Relaxed structures: Sc5SiS4

In Sc5SiS4, one Si atom in 4 was replaced by Al, Ni or Ga. All runs used one cell of 40 atoms, in which the atoms and the lattice relaxed.

Sc5SiS4 (I4/m), relaxed in r2SCAN+rVV10:
{"group": "I4/m", "cell": {"a": 8.314, "c": 5.245}, "sites": [["S", "8h", 0.0993, 0.6983, 0], ["Sc", "2a", 0, 0, 0], ["Sc", "8h", 0.0981, 0.7029, 0.5], ["Si", "2b", 0, 0, 0.5]]}

Al substituting for Si in Sc5SiS4 (I4/m), 1 in 4, relaxed in r2SCAN:
{"group": "I4/m", "cell": {"a": 11.811, "c": 10.54}, "sites": [["Al", "2b", 0, 0, 0.5], ["S", "8h", 0.1, 0.7011, 0], ["S", "8h", 0.1011, 0.7005, 0.5], ["S", "16i", 0.1012, 0.2007, 0.2498], ["Sc", "4c", 0, 0.5, 0], ["Sc", "4e", 0, 0, 0.2465], ["Sc", "8h", 0.0998, 0.1979, 0], ["Sc", "8h", 0.1018, 0.2022, 0.5], ["Sc", "16i", 0.0998, 0.6969, 0.25], ["Si", "2a", 0, 0, 0], ["Si", "4d", 0, 0.5, 0.25]]}

Al substituting for Si in Sc5SiS4 (I4/m), 1 in 4, relaxed in PBEsol:
{"group": "I4/m", "cell": {"a": 11.653, "c": 10.411}, "sites": [["Al", "2b", 0, 0, 0.5], ["S", "8h", 0.0988, 0.7013, 0], ["S", "8h", 0.1002, 0.7008, 0.5], ["S", "16i", 0.1002, 0.2004, 0.2501], ["Sc", "4c", 0, 0.5, 0], ["Sc", "4e", 0, 0, 0.2457], ["Sc", "8h", 0.1012, 0.1999, 0], ["Sc", "8h", 0.1032, 0.2049, 0.5], ["Sc", "16i", 0.101, 0.6987, 0.25], ["Si", "2a", 0, 0, 0], ["Si", "4d", 0, 0.5, 0.25]]}

Al substituting for Si in Sc5SiS4 (I4/m), 1 in 4, relaxed in r2SCAN+rVV10:
{"group": "I4/m", "cell": {"a": 11.772, "c": 10.509}, "sites": [["Al", "2b", 0, 0, 0.5], ["S", "8h", 0.0999, 0.7011, 0], ["S", "8h", 0.1011, 0.7005, 0.5], ["S", "16i", 0.1012, 0.2007, 0.2498], ["Sc", "4c", 0, 0.5, 0], ["Sc", "4e", 0, 0, 0.2465], ["Sc", "8h", 0.0999, 0.1982, 0], ["Sc", "8h", 0.1018, 0.2025, 0.5], ["Sc", "16i", 0.0998, 0.6973, 0.25], ["Si", "2a", 0, 0, 0], ["Si", "4d", 0, 0.5, 0.25]]}

Ni substituting for Si in Sc5SiS4 (I4/m), 1 in 4, relaxed in r2SCAN:
{"group": "I4/m", "cell": {"a": 11.764, "c": 10.517}, "sites": [["Ni", "2b", 0, 0, 0.5], ["S", "8h", 0.101, 0.7004, 0.5], ["S", "8h", 0.1047, 0.6996, 0], ["S", "16i", 0.1011, 0.2009, 0.2494], ["Sc", "4c", 0, 0.5, 0], ["Sc", "4e", 0, 0, 0.2567], ["Sc", "8h", 0.0955, 0.1896, 0.5], ["Sc", "8h", 0.0989, 0.1986, 0], ["Sc", "16i", 0.0995, 0.6976, 0.2502], ["Si", "2a", 0, 0, 0], ["Si", "4d", 0, 0.5, 0.25]]}

Ni substituting for Si in Sc5SiS4 (I4/m), 1 in 4, relaxed in PBEsol:
{"group": "I4/m", "cell": {"a": 11.603, "c": 10.385}, "sites": [["Ni", "2b", 0, 0, 0.5], ["S", "8h", 0.1001, 0.7009, 0.5], ["S", "8h", 0.1042, 0.6997, 0], ["S", "16i", 0.1002, 0.2004, 0.2497], ["Sc", "4c", 0, 0.5, 0], ["Sc", "4e", 0, 0, 0.254], ["Sc", "8h", 0.0976, 0.1944, 0.5], ["Sc", "8h", 0.0996, 0.2013, 0], ["Sc", "16i", 0.1007, 0.6994, 0.2507], ["Si", "2a", 0, 0, 0], ["Si", "4d", 0, 0.5, 0.25]]}

Ni substituting for Si in Sc5SiS4 (I4/m), 1 in 4, relaxed in r2SCAN+rVV10:
{"group": "I4/m", "cell": {"a": 11.724, "c": 10.484}, "sites": [["Ni", "2b", 0, 0, 0.5], ["S", "8h", 0.1009, 0.7004, 0.5], ["S", "8h", 0.1049, 0.6995, 0], ["S", "16i", 0.101, 0.2008, 0.2495], ["Sc", "4c", 0, 0.5, 0], ["Sc", "4e", 0, 0, 0.2563], ["Sc", "8h", 0.0957, 0.1902, 0.5], ["Sc", "8h", 0.0989, 0.1991, 0], ["Sc", "16i", 0.0996, 0.6981, 0.2503], ["Si", "2a", 0, 0, 0], ["Si", "4d", 0, 0.5, 0.25]]}

Ga substituting for Si in Sc5SiS4 (I4/m), 1 in 4, relaxed in r2SCAN:
{"group": "I4/m", "cell": {"a": 11.799, "c": 10.528}, "sites": [["Ga", "2b", 0, 0, 0.5], ["S", "8h", 0.101, 0.7007, 0], ["S", "8h", 0.1012, 0.7007, 0.5], ["S", "16i", 0.1011, 0.2005, 0.25], ["Sc", "4c", 0, 0.5, 0], ["Sc", "4e", 0, 0, 0.2489], ["Sc", "8h", 0.0994, 0.1977, 0], ["Sc", "8h", 0.1002, 0.1993, 0.5], ["Sc", "16i", 0.0996, 0.6971, 0.2499], ["Si", "2a", 0, 0, 0], ["Si", "4d", 0, 0.5, 0.25]]}

Ga substituting for Si in Sc5SiS4 (I4/m), 1 in 4, relaxed in PBEsol:
{"group": "I4/m", "cell": {"a": 11.642, "c": 10.399}, "sites": [["Ga", "2b", 0, 0, 0.5], ["S", "8h", 0.1, 0.7007, 0], ["S", "8h", 0.1003, 0.7007, 0.5], ["S", "16i", 0.1002, 0.2004, 0.2501], ["Sc", "4c", 0, 0.5, 0], ["Sc", "4e", 0, 0, 0.2483], ["Sc", "8h", 0.1007, 0.1997, 0], ["Sc", "8h", 0.1017, 0.2017, 0.5], ["Sc", "16i", 0.1009, 0.6989, 0.25], ["Si", "2a", 0, 0, 0], ["Si", "4d", 0, 0.5, 0.25]]}

Ga substituting for Si in Sc5SiS4 (I4/m), 1 in 4, relaxed in r2SCAN+rVV10:
{"group": "I4/m", "cell": {"a": 11.759, "c": 10.497}, "sites": [["Ga", "2b", 0, 0, 0.5], ["S", "8h", 0.101, 0.7007, 0], ["S", "8h", 0.1011, 0.7007, 0.5], ["S", "16i", 0.101, 0.2005, 0.25], ["Sc", "4c", 0, 0.5, 0], ["Sc", "4e", 0, 0, 0.249], ["Sc", "8h", 0.0995, 0.1981, 0], ["Sc", "8h", 0.1003, 0.1996, 0.5], ["Sc", "16i", 0.0997, 0.6975, 0.2499], ["Si", "2a", 0, 0, 0], ["Si", "4d", 0, 0.5, 0.25]]}
